Relaxed structures: Zr2NiAl8

In Zr2NiAl8, one Ni atom in 4 was replaced by Mn or Co. All runs used one cell of 44 atoms, in which the atoms and the lattice relaxed.

Zr2NiAl8 (P4/mmm), relaxed in HISS:
{"group": "P4/mmm", "cell": {"a": 4.09, "c": 10.723}, "sites": [["Al", "2e", 0, 0.5, 0.5], ["Al", "2h", 0.5, 0.5, 0.3055], ["Al", "4i", 0, 0.5, 0.1218], ["Ni", "1a", 0, 0, 0], ["Zr", "2g", 0, 0, 0.3143]]}

Zr2NiAl8 (P4/mmm), relaxed in HSE06:
{"group": "P4/mmm", "cell": {"a": 4.099, "c": 10.753}, "sites": [["Al", "2e", 0, 0.5, 0.5], ["Al", "2h", 0.5, 0.5, 0.3055], ["Al", "4i", 0, 0.5, 0.122], ["Ni", "1a", 0, 0, 0], ["Zr", "2g", 0, 0, 0.3146]]}

Mn substituting for Ni in Zr2NiAl8 (P4/mmm), 1 in 4, relaxed in r2SCAN:
{"group": "I4/mmm", "cell": {"a": 8.208, "c": 21.533}, "sites": [["Al", "16m", 0.2499, 0.2499, 0.346], ["Al", "16n", 0, 0.2468, 0.0605], ["Al", "16n", 0, 0.2503, 0.4392], ["Al", "16n", 0, 0.2507, 0.2504], ["Mn", "2a", 0, 0, 0], ["Ni", "2b", 0, 0, 0.5], ["Ni", "4c", 0, 0.5, 0], ["Zr", "4e", 0, 0, 0.1578], ["Zr", "4e", 0, 0, 0.3438], ["Zr", "8g", 0, 0.5, 0.1556]]}

Mn substituting for Ni in Zr2NiAl8 (P4/mmm), 1 in 4, relaxed in PBEsol:
{"group": "I4/mmm", "cell": {"a": 8.181, "c": 21.475}, "sites": [["Al", "16m", 0.2499, 0.2499, 0.3457], ["Al", "16n", 0, 0.2469, 0.0608], ["Al", "16n", 0, 0.2502, 0.4389], ["Al", "16n", 0, 0.2505, 0.2504], ["Mn", "2a", 0, 0, 0], ["Ni", "2b", 0, 0, 0.5], ["Ni", "4c", 0, 0.5, 0], ["Zr", "4e", 0, 0, 0.1578], ["Zr", "4e", 0, 0, 0.3437], ["Zr", "8g", 0, 0.5, 0.1556]]}

Mn substituting for Ni in Zr2NiAl8 (P4/mmm), 1 in 4, relaxed in HISS:
{"group": "I4/mmm", "cell": {"a": 8.18, "c": 21.477}, "sites": [["Al", "16m", 0.2498, 0.2498, 0.3463], ["Al", "16n", 0, 0.2453, 0.0601], ["Al", "16n", 0, 0.2504, 0.4394], ["Al", "16n", 0, 0.251, 0.2505], ["Mn", "2a", 0, 0, 0], ["Ni", "2b", 0, 0, 0.5], ["Ni", "4c", 0, 0.5, 0], ["Zr", "4e", 0, 0, 0.1581], ["Zr", "4e", 0, 0, 0.3437], ["Zr", "8g", 0, 0.5, 0.1555]]}

Mn substituting for Ni in Zr2NiAl8 (P4/mmm), 1 in 4, relaxed in HSE06:
{"group": "I4/mmm", "cell": {"a": 8.2, "c": 21.535}, "sites": [["Al", "16m", 0.2498, 0.2498, 0.3463], ["Al", "16n", 0, 0.2456, 0.0603], ["Al", "16n", 0, 0.2504, 0.4392], ["Al", "16n", 0, 0.2508, 0.2505], ["Mn", "2a", 0, 0, 0], ["Ni", "2b", 0, 0, 0.5], ["Ni", "4c", 0, 0.5, 0], ["Zr", "4e", 0, 0, 0.1582], ["Zr", "4e", 0, 0, 0.3437], ["Zr", "8g", 0, 0.5, 0.1556]]}

Co substituting for Ni in Zr2NiAl8 (P4/mmm), 1 in 4, relaxed in r2SCAN:
{"group": "I4/mmm", "cell": {"a": 8.203, "c": 21.465}, "sites": [["Al", "16m", 0.25, 0.25, 0.1534], ["Al", "16n", 0, 0.2476, 0.0606], ["Al", "16n", 0, 0.2502, 0.2502], ["Al", "16n", 0, 0.2504, 0.439], ["Co", "2a", 0, 0, 0], ["Ni", "2b", 0, 0, 0.5], ["Ni", "4c", 0, 0.5, 0], ["Zr", "4e", 0, 0, 0.157], ["Zr", "4e", 0, 0, 0.3435], ["Zr", "8g", 0, 0.5, 0.1562]]}

Co substituting for Ni in Zr2NiAl8 (P4/mmm), 1 in 4, relaxed in PBEsol:
{"group": "I4/mmm", "cell": {"a": 8.18, "c": 21.39}, "sites": [["Al", "16m", 0.2499, 0.2499, 0.1538], ["Al", "16n", 0, 0.2477, 0.0609], ["Al", "16n", 0, 0.2502, 0.2502], ["Al", "16n", 0, 0.2503, 0.4387], ["Co", "2a", 0, 0, 0], ["Ni", "2b", 0, 0, 0.5], ["Ni", "4c", 0, 0.5, 0], ["Zr", "4e", 0, 0, 0.157], ["Zr", "4e", 0, 0, 0.3436], ["Zr", "8g", 0, 0.5, 0.1562]]}

Co substituting for Ni in Zr2NiAl8 (P4/mmm), 1 in 4, relaxed in HISS:
{"group": "I4/mmm", "cell": {"a": 8.177, "c": 21.409}, "sites": [["Al", "16m", 0.25, 0.25, 0.3469], ["Al", "16n", 0, 0.247, 0.0602], ["Al", "16n", 0, 0.2503, 0.2502], ["Al", "16n", 0, 0.2506, 0.4393], ["Co", "2a", 0, 0, 0], ["Ni", "2b", 0, 0, 0.5], ["Ni", "4c", 0, 0.5, 0], ["Zr", "4e", 0, 0, 0.1571], ["Zr", "4e", 0, 0, 0.3435], ["Zr", "8g", 0, 0.5, 0.1563]]}

Co substituting for Ni in Zr2NiAl8 (P4/mmm), 1 in 4, relaxed in HSE06:
{"group": "I4/mmm", "cell": {"a": 8.197, "c": 21.466}, "sites": [["Al", "16m", 0.25, 0.25, 0.3469], ["Al", "16n", 0, 0.2472, 0.0604], ["Al", "16n", 0, 0.2503, 0.2502], ["Al", "16n", 0, 0.2505, 0.4391], ["Co", "2a", 0, 0, 0], ["Ni", "2b", 0, 0, 0.5], ["Ni", "4c", 0, 0.5, 0], ["Zr", "4e", 0, 0, 0.1573], ["Zr", "4e", 0, 0, 0.3433], ["Zr", "8g", 0, 0.5, 0.1565]]}
